Relaxed structures: CsReF6

In CsReF6, every Re atom was replaced by Mn or Tc. Each began in the structure of CsReF6, and the atoms and the lattice relaxed within its symmetry.

CsReF6 (R-3m), spin-polarized, relaxed in r2SCAN (VASP) (doubtful):
{"group": "R-3m", "cell": {"a": 8.015, "c": 7.96}, "sites": [["Cs", "3a", 0, 0, 0], ["F", "18h", 0.1091, 0.5546, 0.3048], ["Re", "3b", 0, 0, 0.5]]}

CsReF6 (R-3m), spin-polarized, relaxed in PBEsol (Quantum ESPRESSO):
{"group": "R-3m", "cell": {"a": 8.034, "c": 8.055}, "sites": [["Cs", "3a", 0, 0, 0], ["F", "18h", 0.1104, 0.2208, 0.6381], ["Re", "3b", 0, 0, 0.5]]}

CsMnF6 (R-3m), spin-polarized, relaxed in r2SCAN (VASP) (doubtful):
{"group": "R-3m", "cell": {"a": 7.768, "c": 7.798}, "sites": [["Cs", "3a", 0, 0, 0], ["F", "18h", 0.107, 0.2141, 0.632], ["Mn", "3b", 0, 0, 0.5]]}

CsMnF6 (R-3m), spin-polarized, relaxed in PBEsol (Quantum ESPRESSO):
{"group": "R-3m", "cell": {"a": 7.83, "c": 7.775}, "sites": [["Cs", "3a", 0, 0, 0], ["F", "18h", 0.1058, 0.2116, 0.6321], ["Mn", "3b", 0, 0, 0.5]]}

CsTcF6 (R-3m), relaxed in PBEsol (Quantum ESPRESSO):
{"group": "R-3m", "cell": {"a": 7.995, "c": 7.991}, "sites": [["Cs", "3a", 0, 0, 0], ["F", "18h", 0.1099, 0.2197, 0.6374], ["Tc", "3b", 0, 0, 0.5]]}

CsMnF6 (R-3m), held on the lattice of CsReF6, spin-polarized, relaxed in r2SCAN (VASP):
{"group": "R-3m", "cell": {"a": 8.014, "c": 7.961}, "sites": [["Cs", "3a", 0, 0, 0], ["F", "18h", 0.104, 0.2079, 0.6293], ["Mn", "3b", 0, 0, 0.5]]}

CsMnF6 (R-3m), held on the lattice of CsReF6, spin-polarized, relaxed in PBEsol (Quantum ESPRESSO):
{"group": "R-3m", "cell": {"a": 8.034, "c": 8.048}, "sites": [["Cs", "3a", 0, 0, 0], ["F", "18h", 0.1032, 0.2065, 0.6277], ["Mn", "3b", 0, 0, 0.5]]}
